Relaxed structures: Mn2Ge

Films of Mn2Ge were cut with (001) or (100) faces. Each has the bulk's composition, and bare surfaces. The in-plane lattice was held at the bulk's, and all atoms relaxed.

Mn2Ge (I4/mmm), spin-polarized, relaxed in r2SCAN:
{"group": "I4/mmm", "cell": {"a": 3.748, "c": 13.067}, "sites": [["Ge", "4e", 0, 0, 0.3653], ["Mn", "4c", 0, 0.5, 0], ["Mn", "4e", 0, 0, 0.1697]]}

The (001) surface of Mn2Ge (I4/mmm), 12.3 Å film, spin-polarized, relaxed in r2SCAN:
12
Lattice="3.7479 0 0 0 3.7479 0 0 0 23.1355" pbc="T T F"
Mn 1.874 1.874 6.164
Ge 0 0 6.453
Mn 1.874 0 8.305
Mn 0 1.874 8.305
Ge 0 0 10.058
Mn 1.874 1.874 10.52
Mn 0 0 12.615
Ge 1.874 1.874 13.078
Mn 1.874 0 14.831
Mn 0 1.874 14.831
Ge 1.874 1.874 16.683
Mn 0 0 16.972

The (100) surface of Mn2Ge (I4/mmm), 8.8 Å film, spin-polarized, relaxed in r2SCAN:
30
Lattice="13.0674 0 0 0 3.7479 0 0 0 20.0317" pbc="T T F"
Mn 0 0 6.029
Ge 1.774 1.874 6.178
Ge 11.293 1.874 6.178
Mn 6.534 0 6.284
Mn 4.239 1.874 6.566
Mn 8.829 1.874 6.566
Mn 2.165 0 8.088
Mn 10.902 0 8.088
Mn 0 1.874 8.077
Ge 4.749 0 8.225
Ge 8.319 0 8.225
Mn 6.534 1.874 8.186
Mn 0 0 10.016
Mn 6.534 0 10.016
Ge 1.78 1.874 10.016
Mn 4.337 1.874 10.016
Mn 8.731 1.874 10.016
Ge 11.287 1.874 10.016
Ge 4.749 0 11.807
Ge 8.319 0 11.807
Mn 6.534 1.874 11.846
Mn 2.165 0 11.943
Mn 10.902 0 11.943
Mn 0 1.874 11.955
Mn 4.239 1.874 13.466
Mn 8.829 1.874 13.466
Mn 6.534 0 13.747
Ge 1.774 1.874 13.854
Ge 11.293 1.874 13.854
Mn 0 0 14.002

The (100) surface of Mn2Ge (I4/mmm), 8.8 Å film, spin-polarized, relaxed in PBEsol:
30
Lattice="12.2888 0 0 0 3.5159 0 0 0 20.0317" pbc="T T F"
Ge 1.698 1.758 6.411
Ge 10.591 1.758 6.411
Mn 0 0 6.536
Mn 6.144 0 6.459
Mn 4.037 1.758 6.805
Mn 8.252 1.758 6.805
Mn 2.014 0 8.242
Mn 10.275 0 8.242
Mn 6.144 1.758 8.192
Ge 4.432 0 8.347
Ge 7.857 0 8.347
Mn 0 1.758 8.258
Mn 0 0 10.016
Mn 6.144 0 10.016
Ge 1.733 1.758 10.016
Mn 4.14 1.758 10.016
Mn 8.149 1.758 10.016
Ge 10.556 1.758 10.016
Ge 4.432 0 11.685
Ge 7.857 0 11.685
Mn 2.014 0 11.79
Mn 10.275 0 11.79
Mn 0 1.758 11.773
Mn 6.144 1.758 11.84
Mn 4.037 1.758 13.227
Mn 8.252 1.758 13.227
Mn 0 0 13.496
Mn 6.144 0 13.573
Ge 1.698 1.758 13.621
Ge 10.591 1.758 13.621
